Computed properties of MoMn3Ge2C2 (P3m1)

MoMn3Ge2C2 was modelled from VMn3Ga2C2 (P3m1) by replacing Ga by Ge, then replacing V by Mo.

Method
We optimised the atoms and lattice with plane-wave r2SCAN, keeping the symmetry. For comparison we relaxed it with PBEsol and the machine-learned potential SevenNet-l3i5.

Computing times, on virtual CPUs of a shared AMD EPYC server
Method | k-points | One run
r2SCAN | 15×15×3 | 2.4 min on 1 CPU
PBEsol | 15×15×3 | 1.8 min on 1 CPU
r2SCAN+rVV10 | 15×15×3 | 1.8 min on 1 CPU
HSE06 | 12×12×3 | 2.4 min on 12 CPUs
SevenNet-l3i5 | n/a | under 1 s on 1 CPU
PBEsol+DMFT (w2dynamics) | 18×18×4 | not given
One run is the wall time to compute the 8-atom cell from scratch, at fixed geometry with those k-points, plus any analysis of its bands, orbitals and charges, which differs between methods. DMFT's k-points and times are for primitive cells, which can have fewer atoms, and one run covers its bands and all the iterations of its loop.

r2SCAN tends to overstate a metal's moments. The formation energy's elemental references include diamond-cubic C and antiferromagnetic fcc Mn. The spins were started parallel, and another order may lie lower.

Structure
{"space_group": "P3m1 (No. 156)", "abc_angstrom": [3.023, 3.023, 11.827], "angles": [90, 90, 120], "sites": [["C", "1c", 0.6667, 0.3333, 0.4206], ["C", "1c", 0.6667, 0.3333, 0.9038], ["Mo", "1a", 0, 0, 0.0059], ["Mn", "1a", 0, 0, 0.3364], ["Mn", "1b", 0.3333, 0.6667, 0.5056], ["Mn", "1b", 0.3333, 0.6667, 0.8194], ["Ge", "1a", 0, 0, 0.6634], ["Ge", "1b", 0.3333, 0.6667, 0.1765]]}

Properties
Method | Formation energy (eV/atom) | Spin moment per atom (μB) | Volume per atom (Å³) | Bulk modulus (GPa)
r2SCAN | −0.070 | 0.77 | 11.70 | n/a
PBEsol | −0.154 | 0.57 | 11.25 | 205
SevenNet-l3i5 | −0.077 | n/a | 11.65 | 168

It has no band gap in r2SCAN. Dynamical mean-field theory (PBEsol+DMFT in w2dynamics; U = 6 eV and J = 0.76 eV on Mn d; U = 3.2 eV and J = 0.53 eV on Mo d) describes the paramagnet at 600 K. Such results depend on U and J. The paramagnet is a bad metal, in which d electrons of Mn scatter too strongly to form quasiparticles, so it has no mass enhancement. It has unscreened d moments of up to 1.6 μB.

Stability
At 0 K, r2SCAN finds no imaginary vibration at the zone centre, though SevenNet-l3i5 finds it unstable, with imaginary vibration in a supercell of 32 atoms (down to 72i cm⁻¹).